Relaxed structures: Mn3Fe3Ni

In Mn3Fe3Ni, one Fe atom in 12 (next to 6 Fe, 5 Mn and 3 Ni) was replaced by Cu or Ru. All runs used one cell of 28 atoms, in which the atoms and the lattice relaxed.

Mn3Fe3Ni (R3m), spin-polarized, relaxed in PBEsol (doubtful):
{"group": "R3m", "cell": {"a": 3.953, "c": 16.918}, "sites": [["Fe", "3a", 0, 0, 0.1421], ["Fe", "3a", 0, 0, 0.4301], ["Fe", "3a", 0, 0, 0.5696], ["Mn", "3a", 0, 0, 0.2881], ["Mn", "3a", 0, 0, 0.8589], ["Mn", "3a", 0, 0, 0.9937], ["Ni", "3a", 0, 0, 0.7174]]}

Cu substituting for Fe (next to 6 Fe, 5 Mn and 3 Ni) in Mn3Fe3Ni (R3m), 1 in 12, spin-polarized, relaxed in PBEsol (doubtful):
{"group": "R3m", "cell": {"a": 7.923, "c": 16.923}, "sites": [["Cu", "3a", 0, 0, 0.8533], ["Fe", "3a", 0, 0, 0.4282], ["Fe", "3a", 0, 0, 0.5673], ["Fe", "9b", 0.0003, 0.5001, 0.8587], ["Fe", "9b", 0.0005, 0.5003, 0.5706], ["Fe", "9b", 0.0017, 0.5009, 0.4316], ["Mn", "3a", 0, 0, 0.0047], ["Mn", "3a", 0, 0, 0.1397], ["Mn", "3a", 0, 0, 0.7066], ["Mn", "9b", 0.0011, 0.5006, 0.7126], ["Mn", "9b", 0.0031, 0.5015, 0.0076], ["Mn", "9b", 0.0057, 0.5029, 0.1415], ["Ni", "3a", 0, 0, 0.2805], ["Ni", "9b", 0.0031, 0.5015, 0.2839]]}

Cu substituting for Fe (next to 6 Fe, 5 Mn and 3 Ni) in Mn3Fe3Ni (R3m), 1 in 12, spin-polarized, relaxed in r2SCAN (doubtful):
{"group": "R3m", "cell": {"a": 8.328, "c": 17.806}, "sites": [["Cu", "3a", 0, 0, 0.8598], ["Fe", "3a", 0, 0, 0.4236], ["Fe", "3a", 0, 0, 0.5666], ["Fe", "9b", 0.0031, 0.5015, 0.8594], ["Fe", "9b", 0.1682, 0.3364, 0.7565], ["Fe", "9b", 0.1702, 0.3405, 0.9025], ["Mn", "3a", 0, 0, 0.1446], ["Mn", "3a", 0, 0, 0.72], ["Mn", "3a", 0, 0, 0.9976], ["Mn", "9b", 0.0004, 0.5002, 0.9968], ["Mn", "9b", 0.003, 0.5015, 0.1452], ["Mn", "9b", 0.1671, 0.3342, 0.0548], ["Ni", "3a", 0, 0, 0.2853], ["Ni", "9b", 0.167, 0.3339, 0.619]]}

Ru substituting for Fe (next to 6 Fe, 5 Mn and 3 Ni) in Mn3Fe3Ni (R3m), 1 in 12, spin-polarized, relaxed in PBEsol (doubtful):
{"group": "R3m", "cell": {"a": 7.944, "c": 16.986}, "sites": [["Fe", "3a", 0, 0, 0.4293], ["Fe", "3a", 0, 0, 0.5686], ["Fe", "9b", 0.167, 0.334, 0.764], ["Fe", "9b", 0.167, 0.3341, 0.191], ["Fe", "9b", 0.1708, 0.3416, 0.9041], ["Mn", "3a", 0, 0, 0.0094], ["Mn", "3a", 0, 0, 0.1423], ["Mn", "3a", 0, 0, 0.7093], ["Mn", "9b", 0.0004, 0.5002, 0.7126], ["Mn", "9b", 0.0046, 0.5023, 0.1403], ["Mn", "9b", 0.1679, 0.3357, 0.3384], ["Ni", "3a", 0, 0, 0.2846], ["Ni", "9b", 0.1683, 0.3366, 0.6157], ["Ru", "3a", 0, 0, 0.8585]]}

Ru substituting for Fe (next to 6 Fe, 5 Mn and 3 Ni) in Mn3Fe3Ni (R3m), 1 in 12, spin-polarized, relaxed in r2SCAN (doubtful):
{"group": "R3m", "cell": {"a": 8.337, "c": 18.003}, "sites": [["Fe", "3a", 0, 0, 0.4271], ["Fe", "3a", 0, 0, 0.5697], ["Fe", "9b", 0.0003, 0.5002, 0.858], ["Fe", "9b", 0.1678, 0.3355, 0.7585], ["Fe", "9b", 0.1696, 0.3392, 0.9018], ["Mn", "3a", 0, 0, 0.1437], ["Mn", "3a", 0, 0, 0.7227], ["Mn", "3a", 0, 0, 0.9982], ["Mn", "9b", 0.0012, 0.5006, 0.1444], ["Mn", "9b", 0.1674, 0.3349, 0.0517], ["Mn", "9b", 0.1688, 0.3376, 0.3309], ["Ni", "3a", 0, 0, 0.2856], ["Ni", "9b", 0.1668, 0.3335, 0.6189], ["Ru", "3a", 0, 0, 0.8603]]}
